Relaxed structures: Pt3Al

In Pt3Al, one Pt atom in 24 (site 2 of 3) was replaced by Cu, Ag or Au. All runs used one cell of 32 atoms, in which the atoms and the lattice relaxed.

Pt3Al (P4/mbm), relaxed in r2SCAN:
{"group": "P4/mbm", "cell": {"a": 5.471, "c": 7.882}, "sites": [["Al", "4f", 0, 0.5, 0.2635], ["Pt", "4e", 0, 0, 0.246], ["Pt", "4g", 0.1893, 0.3107, 0], ["Pt", "4h", 0.2367, 0.7367, 0.5]]}

Pt3Al (P4/mbm), relaxed in HSE06:
{"group": "P4/mbm", "cell": {"a": 5.46, "c": 7.85}, "sites": [["Al", "4f", 0, 0.5, 0.2618], ["Pt", "4e", 0, 0, 0.2466], ["Pt", "4g", 0.1922, 0.3078, 0], ["Pt", "4h", 0.236, 0.736, 0.5]]}

Cu substituting for Pt (site 2 of 3) in Pt3Al (P4/mbm), 1 in 24, relaxed in r2SCAN:
{"group": "Imm2", "cell": {"a": 7.687, "b": 15.782, "c": 7.728}, "sites": [["Al", "4d", 0, 0.1316, 0.5006], ["Al", "4d", 0, 0.1326, 0.9993], ["Al", "4d", 0, 0.3691, 0.4984], ["Al", "4d", 0, 0.3698, 0.0014], ["Cu", "2a", 0, 0, 0.7008], ["Pt", "2a", 0, 0, 0.3153], ["Pt", "2b", 0, 0.5, 0.3074], ["Pt", "2b", 0, 0.5, 0.6898], ["Pt", "4c", 0.1864, 0, 0], ["Pt", "4c", 0.1971, 0.5, 0.0023], ["Pt", "4d", 0, 0.2503, 0.2365], ["Pt", "4d", 0, 0.2517, 0.7622], ["Pt", "8e", 0.2372, 0.251, 0.499], ["Pt", "8e", 0.2425, 0.1218, 0.7473], ["Pt", "8e", 0.2497, 0.1228, 0.25]]}

Cu substituting for Pt (site 2 of 3) in Pt3Al (P4/mbm), 1 in 24, relaxed in PBEsol:
{"group": "Imm2", "cell": {"a": 7.644, "b": 15.712, "c": 7.709}, "sites": [["Al", "4d", 0, 0.1298, 0.5007], ["Al", "4d", 0, 0.132, 0.9997], ["Al", "4d", 0, 0.3702, 0.4983], ["Al", "4d", 0, 0.3708, 0.0013], ["Cu", "2a", 0, 0, 0.7074], ["Pt", "2a", 0, 0, 0.3058], ["Pt", "2b", 0, 0.5, 0.3009], ["Pt", "2b", 0, 0.5, 0.6962], ["Pt", "4c", 0.1918, 0, 0.9995], ["Pt", "4c", 0.2042, 0.5, 0.0026], ["Pt", "4d", 0, 0.2501, 0.236], ["Pt", "4d", 0, 0.2514, 0.7631], ["Pt", "8e", 0.2362, 0.2508, 0.4992], ["Pt", "8e", 0.2435, 0.1223, 0.7477], ["Pt", "8e", 0.25, 0.3768, 0.7499]]}

Cu substituting for Pt (site 2 of 3) in Pt3Al (P4/mbm), 1 in 24, relaxed in HSE06:
{"group": "Imm2", "cell": {"a": 7.673, "b": 15.746, "c": 7.704}, "sites": [["Al", "4d", 0, 0.1317, 0.4999], ["Al", "4d", 0, 0.1322, 0.9993], ["Al", "4d", 0, 0.3693, 0.4978], ["Al", "4d", 0, 0.3703, 0.0019], ["Cu", "2a", 0, 0, 0.7017], ["Pt", "2a", 0, 0, 0.3135], ["Pt", "2b", 0, 0.5, 0.3058], ["Pt", "2b", 0, 0.5, 0.6907], ["Pt", "4c", 0.1875, 0, 0.0003], ["Pt", "4c", 0.1989, 0.5, 0.0026], ["Pt", "4d", 0, 0.249, 0.2375], ["Pt", "4d", 0, 0.2516, 0.7615], ["Pt", "8e", 0.2383, 0.251, 0.4991], ["Pt", "8e", 0.2436, 0.1223, 0.7475], ["Pt", "8e", 0.2494, 0.3772, 0.7501]]}

Ag substituting for Pt (site 2 of 3) in Pt3Al (P4/mbm), 1 in 24, relaxed in r2SCAN:
{"group": "Imm2", "cell": {"a": 7.736, "b": 15.824, "c": 7.739}, "sites": [["Ag", "2b", 0, 0.5, 0.3054], ["Al", "4d", 0, 0.1318, 0.5006], ["Al", "4d", 0, 0.1319, 0.0003], ["Al", "4d", 0, 0.3646, 0.5051], ["Al", "4d", 0, 0.3686, 0.0005], ["Pt", "2a", 0, 0, 0.3119], ["Pt", "2a", 0, 0, 0.6903], ["Pt", "2b", 0, 0.5, 0.683], ["Pt", "4c", 0.1889, 0.5, 0.9962], ["Pt", "4c", 0.1894, 0, 0], ["Pt", "4d", 0, 0.2509, 0.2389], ["Pt", "4d", 0, 0.2523, 0.7625], ["Pt", "8e", 0.2391, 0.2491, 0.5002], ["Pt", "8e", 0.248, 0.1232, 0.7508], ["Pt", "8e", 0.2482, 0.123, 0.2493]]}

Ag substituting for Pt (site 2 of 3) in Pt3Al (P4/mbm), 1 in 24, relaxed in PBEsol:
{"group": "Imm2", "cell": {"a": 7.697, "b": 15.763, "c": 7.708}, "sites": [["Ag", "2b", 0, 0.5, 0.3022], ["Al", "4d", 0, 0.1312, 0.5006], ["Al", "4d", 0, 0.1314, 0], ["Al", "4d", 0, 0.3659, 0.5042], ["Al", "4d", 0, 0.369, 0], ["Pt", "2a", 0, 0, 0.3074], ["Pt", "2a", 0, 0, 0.6945], ["Pt", "2b", 0, 0.5, 0.6889], ["Pt", "4c", 0.1931, 0.5, 0.9968], ["Pt", "4c", 0.1935, 0, 0], ["Pt", "4d", 0, 0.2507, 0.2394], ["Pt", "4d", 0, 0.252, 0.7615], ["Pt", "8e", 0.2396, 0.2492, 0.5002], ["Pt", "8e", 0.2482, 0.1234, 0.7508], ["Pt", "8e", 0.2484, 0.1232, 0.2495]]}

Ag substituting for Pt (site 2 of 3) in Pt3Al (P4/mbm), 1 in 24, relaxed in HSE06:
{"group": "Imm2", "cell": {"a": 7.721, "b": 15.778, "c": 7.718}, "sites": [["Ag", "2a", 0, 0, 0.8042], ["Al", "4d", 0, 0.131, 0.5002], ["Al", "4d", 0, 0.1351, 0.0055], ["Al", "4d", 0, 0.3687, 0.0009], ["Al", "4d", 0, 0.3687, 0.4999], ["Pt", "2a", 0, 0, 0.185], ["Pt", "2b", 0, 0.5, 0.1922], ["Pt", "2b", 0, 0.5, 0.8104], ["Pt", "4c", 0.1905, 0, 0.4961], ["Pt", "4c", 0.1914, 0.5, 0.4998], ["Pt", "4d", 0, 0.247, 0.2622], ["Pt", "4d", 0, 0.2491, 0.739], ["Pt", "8e", 0.2394, 0.2509, 0.0002], ["Pt", "8e", 0.2474, 0.3764, 0.2506], ["Pt", "8e", 0.2476, 0.3769, 0.7494]]}

Au substituting for Pt (site 2 of 3) in Pt3Al (P4/mbm), 1 in 24, relaxed in r2SCAN:
{"group": "Imm2", "cell": {"a": 7.741, "b": 15.805, "c": 7.749}, "sites": [["Al", "4d", 0, 0.1319, 0.0012], ["Al", "4d", 0, 0.1347, 0.4951], ["Al", "4d", 0, 0.3678, 0.9996], ["Al", "4d", 0, 0.3682, 0.4999], ["Au", "2a", 0, 0, 0.6906], ["Pt", "2a", 0, 0, 0.3132], ["Pt", "2b", 0, 0.5, 0.3105], ["Pt", "2b", 0, 0.5, 0.6886], ["Pt", "4c", 0.1879, 0.5, 0.9992], ["Pt", "4c", 0.1894, 0, 0.0029], ["Pt", "4d", 0, 0.2487, 0.2378], ["Pt", "4d", 0, 0.2492, 0.7619], ["Pt", "8e", 0.2386, 0.2505, 0.5001], ["Pt", "8e", 0.2477, 0.3767, 0.25], ["Pt", "8e", 0.2488, 0.3769, 0.7504]]}

Au substituting for Pt (site 2 of 3) in Pt3Al (P4/mbm), 1 in 24, relaxed in PBEsol:
{"group": "Imm2", "cell": {"a": 7.703, "b": 15.744, "c": 7.718}, "sites": [["Al", "4d", 0, 0.1312, 0.0015], ["Al", "4d", 0, 0.1336, 0.4957], ["Al", "4d", 0, 0.3685, 0.9997], ["Al", "4d", 0, 0.369, 0.4999], ["Au", "2a", 0, 0, 0.6956], ["Pt", "2a", 0, 0, 0.3076], ["Pt", "2b", 0, 0.5, 0.3053], ["Pt", "2b", 0, 0.5, 0.6938], ["Pt", "4c", 0.193, 0.5, 0.9993], ["Pt", "4c", 0.1945, 0, 0.0025], ["Pt", "4d", 0, 0.2489, 0.2384], ["Pt", "4d", 0, 0.2493, 0.7614], ["Pt", "8e", 0.2389, 0.2505, 0.5001], ["Pt", "8e", 0.248, 0.3765, 0.2498], ["Pt", "8e", 0.2489, 0.3766, 0.7504]]}

Au substituting for Pt (site 2 of 3) in Pt3Al (P4/mbm), 1 in 24, relaxed in HSE06:
{"group": "Imm2", "cell": {"a": 7.726, "b": 15.758, "c": 7.728}, "sites": [["Al", "4d", 0, 0.1312, 0.0012], ["Al", "4d", 0, 0.1344, 0.4948], ["Al", "4d", 0, 0.3685, 0], ["Al", "4d", 0, 0.3687, 0.4996], ["Au", "2a", 0, 0, 0.6927], ["Pt", "2a", 0, 0, 0.3115], ["Pt", "2b", 0, 0.5, 0.3081], ["Pt", "2b", 0, 0.5, 0.6908], ["Pt", "4c", 0.1905, 0.5, 0.9995], ["Pt", "4c", 0.1915, 0, 0.0028], ["Pt", "4d", 0, 0.248, 0.2383], ["Pt", "4d", 0, 0.2492, 0.7614], ["Pt", "8e", 0.2392, 0.2505, 0.5001], ["Pt", "8e", 0.2473, 0.3764, 0.2501], ["Pt", "8e", 0.2483, 0.3768, 0.7503]]}
